Relaxed structures: FePd6Au

In FePd6Au, every Au atom was replaced by Ag or In. Each began in the structure of FePd6Au, and the atoms and the lattice relaxed within its symmetry.

FePd6In (P4/mmm), held on the lattice of FePd6Au, spin-polarized, relaxed in PBE (Quantum ESPRESSO):
{"group": "P4/mmm", "cell": {"a": 3.955, "c": 7.853}, "sites": [["Fe", "1a", 0, 0, 0], ["In", "1b", 0, 0, 0.5], ["Pd", "1c", 0.5, 0.5, 0], ["Pd", "1d", 0.5, 0.5, 0.5], ["Pd", "4i", 0, 0.5, 0.2378]]}
